Relaxed structures: SnPt2Se6

The amount of In in SnPt2Se6 was varied, by putting it in place of one Pt atom in cells of 36 and 18 atoms. In each cell the atoms and the lattice relaxed.

SnPt2Se6 (P-3m1), relaxed in LDA (GPAW) (doubtful: it relaxed to a cell whose proportions differ from the given one's by over 8%):
{"group": "P-3m1", "cell": {"a": 3.763, "c": 15.301}, "sites": [["Pt", "2c", 0, 0, 0.3465], ["Se", "2d", "1/3", "2/3", 0.2646], ["Se", "2d", "1/3", "2/3", 0.5726], ["Se", "2d", "1/3", "2/3", 0.8957], ["Sn", "1a", 0, 0, 0]]}

In substituting for Pt in SnPt2Se6 (P-3m1), 12.5% In, relaxed in r2SCAN+D3(BJ) (VASP):
{"group": "P3m1", "cell": {"a": 7.557, "c": 16.643}, "sites": [["In", "1a", 0, 0, 0.3438], ["Pt", "1a", 0, 0, 0.6519], ["Pt", "3d", 0.0001, 0.5, 0.3515], ["Pt", "3d", 0.0011, 0.5005, 0.6526], ["Se", "1b", "1/3", "2/3", 0.0919], ["Se", "1b", "1/3", "2/3", 0.4265], ["Se", "1b", "1/3", "2/3", 0.7308], ["Se", "1c", "2/3", "1/3", 0.2749], ["Se", "1c", "2/3", "1/3", 0.5769], ["Se", "1c", "2/3", "1/3", 0.902], ["Se", "3d", 0.1656, 0.3312, 0.9015], ["Se", "3d", 0.167, 0.334, 0.5767], ["Se", "3d", 0.1798, 0.3595, 0.267], ["Se", "3d", 0.3337, 0.1668, 0.7286], ["Se", "3d", 0.3341, 0.167, 0.0935], ["Se", "3d", 0.3518, 0.1759, 0.4322], ["Sn", "1a", 0, 0, 0.9984], ["Sn", "3d", 0.0009, 0.5005, 0.9973]]}

In substituting for Pt in SnPt2Se6 (P-3m1), 12.5% In, relaxed in rev-vdW-DF2 (VASP):
{"group": "P3m1", "cell": {"a": 7.652, "c": 16.136}, "sites": [["In", "1a", 0, 0, 0.3423], ["Pt", "1a", 0, 0, 0.6546], ["Pt", "3d", 0.0013, 0.5007, 0.6555], ["Pt", "3d", 0.5, 0.0001, 0.3493], ["Se", "1b", "1/3", "2/3", 0.0955], ["Se", "1b", "1/3", "2/3", 0.4274], ["Se", "1b", "1/3", "2/3", 0.7363], ["Se", "1c", "2/3", "1/3", 0.27], ["Se", "1c", "2/3", "1/3", 0.5774], ["Se", "1c", "2/3", "1/3", 0.8964], ["Se", "3d", 0.1649, 0.3298, 0.8959], ["Se", "3d", 0.1671, 0.3342, 0.577], ["Se", "3d", 0.1798, 0.3597, 0.2624], ["Se", "3d", 0.3339, 0.1669, 0.7335], ["Se", "3d", 0.3361, 0.1681, 0.0977], ["Se", "3d", 0.3532, 0.1766, 0.4329], ["Sn", "1a", 0, 0, 0.999], ["Sn", "3d", 0.0013, 0.5007, 0.9961]]}

In substituting for Pt in SnPt2Se6 (P-3m1), 25% In, relaxed in r2SCAN+D3(BJ) (VASP):
18
Lattice="-1.8914 3.276 0 -1.8914 -3.276 0 0 0 33.4482" pbc="T T T"
Se -1.891 1.092 1.325
Se -1.891 -1.092 4.311
In 0 0 5.889
Se -1.891 1.092 7.556
Se -1.891 -1.092 9.853
Pt 0 0 11.122
Se -1.891 1.092 12.381
Se -1.891 -1.092 15.199
Sn 0 0 16.787
Se -1.891 1.092 18.382
Se -1.891 -1.092 21.254
Pt 0 0 22.53
Se -1.891 1.092 23.789
Se -1.891 -1.092 26.268
Pt 0 0 27.524
Se -1.891 1.092 28.802
Se -1.891 -1.092 31.589
Sn 0 0 33.198

In substituting for Pt in SnPt2Se6 (P-3m1), 25% In, relaxed in rev-vdW-DF2 (VASP):
18
Lattice="-1.9165 3.3194 0 -1.9165 -3.3194 0 0 0 32.3313" pbc="T T T"
Se -1.916 1.106 1.327
Se -1.916 -1.106 4.067
In 0 0 5.649
Se -1.916 1.106 7.335
Se -1.916 -1.106 9.545
Pt 0 0 10.824
Se -1.916 1.106 12.073
Se -1.916 -1.106 14.611
Sn 0 0 16.23
Se -1.916 1.106 17.852
Se -1.916 -1.106 20.485
Pt 0 0 21.759
Se -1.916 1.106 23.016
Se -1.916 -1.106 25.372
Pt 0 0 26.628
Se -1.916 1.106 27.902
Se -1.916 -1.106 30.415
Sn 0 0 32.058

In substituting for Pt in SnPt2Se6 (P-3m1), 25% In, relaxed in LDA (GPAW) (doubtful: it relaxed to a cell whose proportions differ from the given one's by over 8%):
18
Lattice="-1.893 3.2788 0 -1.893 -3.2788 0 0 0 30.7778" pbc="T T T"
Se -1.893 1.093 1.341
Se -1.893 -1.093 3.788
In 0 0 5.322
Se -1.893 1.093 6.959
Se -1.893 -1.093 9.049
Pt 0 0 10.303
Se -1.893 1.093 11.515
Se -1.893 -1.093 13.873
Sn 0 0 15.459
Se -1.893 1.093 17.052
Se -1.893 -1.093 19.464
Pt 0 0 20.701
Se -1.893 1.093 21.927
Se -1.893 -1.093 24.156
Pt 0 0 25.379
Se -1.893 1.093 26.621
Se -1.893 -1.093 28.932
Sn 0 0 30.549
